Relaxed structures: VRu

The amount of Cu in VRu was varied, by putting it in place of one V atom in cells of 32, 16 and 8 atoms. In each cell the atoms and the lattice relaxed.

VRu (Pm-3m), relaxed in optB88-vdW (VASP):
{"group": "Pm-3m", "cell": {"a": 3.001}, "sites": [["Ru", "1b", 0.5, 0.5, 0.5], ["V", "1a", 0, 0, 0]]}

VRu (Pm-3m), relaxed in SCAN+rVV10 (VASP):
{"group": "Pm-3m", "cell": {"a": 2.974}, "sites": [["Ru", "1b", 0.5, 0.5, 0.5], ["V", "1a", 0, 0, 0]]}

Cu substituting for V in VRu (Pm-3m), 6.25% Cu, relaxed in r2SCAN (our DFT code):
{"group": "Fm-3m", "cell": {"a": 11.931}, "sites": [["Cu", "4a", 0, 0, 0], ["Ru", "32f", 0.1218, 0.1218, 0.3782], ["Ru", "32f", 0.1271, 0.1271, 0.1271], ["V", "4b", 0, 0, 0.5], ["V", "8c", 0.25, 0.25, 0.25], ["V", "24d", 0, 0.25, 0.25], ["V", "24e", 0, 0, 0.2421]]}

Cu substituting for V in VRu (Pm-3m), 6.25% Cu, relaxed in PBEsol (our DFT code):
{"group": "Fm-3m", "cell": {"a": 11.868}, "sites": [["Cu", "4a", 0, 0, 0], ["Ru", "32f", 0.1218, 0.1218, 0.3782], ["Ru", "32f", 0.1269, 0.1269, 0.1269], ["V", "4b", 0, 0, 0.5], ["V", "8c", 0.25, 0.25, 0.25], ["V", "24d", 0, 0.25, 0.25], ["V", "24e", 0, 0, 0.2422]]}

Cu substituting for V in VRu (Pm-3m), 6.25% Cu, relaxed in HSE06 (our DFT code):
{"group": "Fm-3m", "cell": {"a": 11.879}, "sites": [["Cu", "4a", 0, 0, 0], ["Ru", "32f", 0.1214, 0.1214, 0.3786], ["Ru", "32f", 0.128, 0.128, 0.128], ["V", "4b", 0, 0, 0.5], ["V", "8c", 0.25, 0.25, 0.25], ["V", "24d", 0, 0.25, 0.25], ["V", "24e", 0, 0, 0.2407]]}

Cu substituting for V in VRu (Pm-3m), 12.5% Cu, relaxed in r2SCAN (our DFT code):
{"group": "Pm-3m", "cell": {"a": 5.957}, "sites": [["Cu", "1a", 0, 0, 0], ["Ru", "8g", 0.2514, 0.2514, 0.2514], ["V", "1b", 0.5, 0.5, 0.5], ["V", "3c", 0, 0.5, 0.5], ["V", "3d", 0, 0, 0.5]]}

Cu substituting for V in VRu (Pm-3m), 12.5% Cu, relaxed in PBEsol (our DFT code):
{"group": "Pm-3m", "cell": {"a": 5.926}, "sites": [["Cu", "1a", 0, 0, 0], ["Ru", "8g", 0.2509, 0.2509, 0.2509], ["V", "1b", 0.5, 0.5, 0.5], ["V", "3c", 0, 0.5, 0.5], ["V", "3d", 0, 0, 0.5]]}

Cu substituting for V in VRu (Pm-3m), 12.5% Cu, relaxed in HSE06 (our DFT code):
{"group": "Pm-3m", "cell": {"a": 5.933}, "sites": [["Cu", "1a", 0, 0, 0], ["Ru", "8g", 0.2533, 0.2533, 0.2533], ["V", "1b", 0.5, 0.5, 0.5], ["V", "3c", 0, 0.5, 0.5], ["V", "3d", 0, 0, 0.5]]}

Cu substituting for V in VRu (Pm-3m), 25% Cu, relaxed in r2SCAN (our DFT code):
{"group": "Im-3m", "cell": {"a": 5.942}, "sites": [["Cu", "2a", 0, 0, 0], ["Ru", "8c", 0.25, 0.25, 0.25], ["V", "6b", 0, 0, 0.5]]}

Cu substituting for V in VRu (Pm-3m), 25% Cu, relaxed in PBEsol (our DFT code):
{"group": "Im-3m", "cell": {"a": 5.912}, "sites": [["Cu", "2a", 0, 0, 0], ["Ru", "8c", 0.25, 0.25, 0.25], ["V", "6b", 0, 0, 0.5]]}

Cu substituting for V in VRu (Pm-3m), 25% Cu, relaxed in optB88-vdW (VASP):
{"group": "Im-3m", "cell": {"a": 5.978}, "sites": [["Cu", "2a", 0, 0, 0], ["Ru", "8c", 0.25, 0.25, 0.25], ["V", "6b", 0, 0, 0.5]]}

Cu substituting for V in VRu (Pm-3m), 25% Cu, relaxed in SCAN+rVV10 (VASP):
{"group": "Im-3m", "cell": {"a": 5.917}, "sites": [["Cu", "2a", 0, 0, 0], ["Ru", "8c", 0.25, 0.25, 0.25], ["V", "6b", 0, 0, 0.5]]}

Cu substituting for V in VRu (Pm-3m), 25% Cu, relaxed in HSE06 (our DFT code):
{"group": "Im-3m", "cell": {"a": 5.918}, "sites": [["Cu", "2a", 0, 0, 0], ["Ru", "8c", 0.25, 0.25, 0.25], ["V", "6b", 0, 0, 0.5]]}
